Relaxed structures: Mo3IrPt2

Films of Mo3IrPt2 with (100) faces were cut to different thicknesses. Each has the bulk's composition, and bare surfaces. Indices refer to the conventional cell of the ordered crystal (P2/m). The in-plane lattice was held at the bulk's, and all atoms relaxed.

Mo3IrPt2 (P2/m), relaxed in r2SCAN+D3(BJ):
{"group": "P2/m", "cell": {"a": 4.879, "b": 2.731, "c": 13.321, "beta": 90.05}, "sites": [["Ir", "2n", 0.3265, 0.5, 0.4168], ["Mo", "2m", 0.1634, 0, 0.9165], ["Mo", "2m", 0.1658, 0, 0.2535], ["Mo", "2m", 0.1708, 0, 0.5801], ["Pt", "2n", 0.3335, 0.5, 0.7494], ["Pt", "2n", 0.3352, 0.5, 0.0838]]}

The (100) surface of Mo3IrPt2 (P2/m), 4.9 Å film, relaxed in r2SCAN:
12
Lattice="2.7431 0 0 0 13.3729 0 0 0 16.2583" pbc="T T F"
Pt 1.372 3.331 6.619
Pt 1.372 12.216 6.623
Ir 1.372 7.793 6.717
Mo 0 1.065 7.291
Mo 0 5.577 7.282
Mo 0 9.988 7.317
Mo 0 3.377 8.941
Mo 0 7.788 8.976
Mo 0 12.3 8.967
Ir 1.372 5.572 9.541
Pt 1.372 1.149 9.636
Pt 1.372 10.034 9.639

The (100) surface of Mo3IrPt2 (P2/m), 4.9 Å film, relaxed in PBEsol:
12
Lattice="2.7309 0 0 0 13.3085 0 0 0 16.2583" pbc="T T F"
Pt 1.365 3.316 6.631
Pt 1.365 12.161 6.635
Ir 1.365 7.757 6.726
Mo 0 1.064 7.295
Mo 0 5.551 7.282
Mo 0 9.944 7.321
Mo 0 3.357 8.937
Mo 0 7.749 8.976
Mo 0 12.236 8.963
Ir 1.365 5.544 9.532
Pt 1.365 1.14 9.623
Pt 1.365 9.985 9.627

The (100) surface of Mo3IrPt2 (P2/m), 4.9 Å film, relaxed in r2SCAN+D3(BJ):
12
Lattice="2.7317 0 0 0 13.3211 0 0 0 16.2583" pbc="T T F"
Pt 1.366 3.321 6.612
Pt 1.366 12.172 6.615
Ir 1.366 7.765 6.708
Mo 0 1.066 7.29
Mo 0 5.559 7.285
Mo 0 9.953 7.316
Mo 0 3.36 8.942
Mo 0 7.754 8.973
Mo 0 12.247 8.969
Pt 1.366 1.141 9.643
Ir 1.366 5.548 9.551
Pt 1.366 9.992 9.646

The (100) surface of Mo3IrPt2 (P2/m), 9.7 Å film, relaxed in r2SCAN+D3(BJ):
24
Lattice="2.7317 0 0 0 13.3211 0 0 0 21.1268" pbc="T T F"
Pt 1.366 3.346 6.6
Pt 1.366 12.18 6.587
Ir 1.366 7.776 6.661
Mo 0 1.099 7.265
Mo 0 5.6 7.304
Mo 0 9.947 7.289
Mo 0 3.364 8.921
Mo 0 12.215 8.904
Mo 0 7.719 8.964
Pt 1.366 1.116 9.745
Ir 1.366 5.546 9.715
Pt 1.366 9.976 9.741
Pt 1.366 3.333 11.385
Ir 1.366 7.763 11.412
Pt 1.366 12.193 11.382
Mo 0 1.095 12.223
Mo 0 5.591 12.163
Mo 0 9.945 12.206
Mo 0 3.362 13.837
Mo 0 7.709 13.823
Mo 0 12.21 13.862
Pt 1.366 1.129 14.54
Ir 1.366 5.533 14.466
Pt 1.366 9.963 14.527

The (100) surface of Mo3IrPt2 (P2/m), 14.6 Å film, relaxed in r2SCAN:
36
Lattice="2.7431 0 0 0 13.3729 0 0 0 25.9953" pbc="T T F"
Pt 1.372 3.359 6.583
Pt 1.372 12.221 6.561
Ir 1.372 7.795 6.655
Mo 0 1.1 7.233
Mo 0 5.616 7.295
Mo 0 9.973 7.264
Mo 0 3.38 8.901
Mo 0 12.261 8.873
Mo 0 7.747 8.957
Pt 1.372 1.118 9.721
Ir 1.372 5.569 9.707
Pt 1.372 10.014 9.722
Pt 1.372 3.342 11.367
Ir 1.372 7.794 11.404
Pt 1.372 12.246 11.356
Mo 0 1.107 12.194
Mo 0 5.608 12.168
Mo 0 9.977 12.186
Mo 0 3.38 13.809
Mo 0 7.749 13.828
Mo 0 12.25 13.801
Pt 1.372 1.111 14.64
Ir 1.372 5.563 14.591
Pt 1.372 10.015 14.628
Pt 1.372 3.343 16.273
Ir 1.372 7.788 16.288
Pt 1.372 12.239 16.274
Mo 0 5.61 17.038
Mo 0 1.096 17.122
Mo 0 9.977 17.095
Mo 0 3.384 18.731
Mo 0 7.742 18.7
Mo 0 12.257 18.762
Ir 1.372 5.562 19.341
Pt 1.372 1.136 19.434
Pt 1.372 9.998 19.413

The (100) surface of Mo3IrPt2 (P2/m), 14.6 Å film, relaxed in PBEsol:
36
Lattice="2.7309 0 0 0 13.3085 0 0 0 25.9953" pbc="T T F"
Pt 1.365 3.341 6.627
Pt 1.365 12.164 6.614
Ir 1.365 7.755 6.694
Mo 0 1.096 7.268
Mo 0 5.584 7.327
Mo 0 9.924 7.297
Mo 0 3.361 8.929
Mo 0 12.202 8.906
Mo 0 7.713 8.981
Pt 1.365 1.112 9.747
Ir 1.365 5.542 9.731
Pt 1.365 9.966 9.746
Pt 1.365 3.326 11.379
Ir 1.365 7.756 11.413
Pt 1.365 12.186 11.37
Mo 0 1.102 12.195
Mo 0 5.578 12.171
Mo 0 9.931 12.189
Mo 0 3.362 13.807
Mo 0 7.715 13.824
Mo 0 12.191 13.801
Pt 1.365 1.106 14.626
Ir 1.365 5.537 14.582
Pt 1.365 9.966 14.617
Pt 1.365 3.327 16.249
Pt 1.365 12.181 16.249
Ir 1.365 7.75 16.265
Mo 0 5.579 17.015
Mo 0 1.091 17.089
Mo 0 9.931 17.066
Mo 0 3.369 18.698
Mo 0 7.709 18.668
Mo 0 12.197 18.727
Ir 1.365 5.538 19.301
Pt 1.365 1.129 19.382
Pt 1.365 9.952 19.369

The (100) surface of Mo3IrPt2 (P2/m), 14.6 Å film, relaxed in r2SCAN+D3(BJ):
36
Lattice="2.7317 0 0 0 13.3211 0 0 0 25.9953" pbc="T T F"
Pt 1.366 3.347 6.593
Pt 1.366 12.174 6.573
Ir 1.366 7.765 6.666
Mo 0 1.096 7.25
Mo 0 5.593 7.31
Mo 0 9.936 7.281
Mo 0 3.364 8.913
Mo 0 12.214 8.887
Mo 0 7.718 8.97
Pt 1.366 1.114 9.736
Ir 1.366 5.547 9.72
Pt 1.366 9.976 9.736
Pt 1.366 3.329 11.372
Ir 1.366 7.764 11.409
Pt 1.366 12.199 11.361
Mo 0 1.103 12.198
Mo 0 5.584 12.171
Mo 0 9.94 12.19
Mo 0 3.366 13.805
Mo 0 7.721 13.824
Mo 0 12.202 13.797
Pt 1.366 1.107 14.634
Ir 1.366 5.541 14.587
Pt 1.366 9.976 14.623
Pt 1.366 3.329 16.259
Ir 1.366 7.758 16.275
Pt 1.366 12.192 16.259
Mo 0 5.587 17.025
Mo 0 1.092 17.108
Mo 0 9.941 17.082
Mo 0 3.369 18.714
Mo 0 7.712 18.685
Mo 0 12.209 18.745
Ir 1.366 5.54 19.33
Pt 1.366 1.131 19.423
Pt 1.366 9.958 19.403
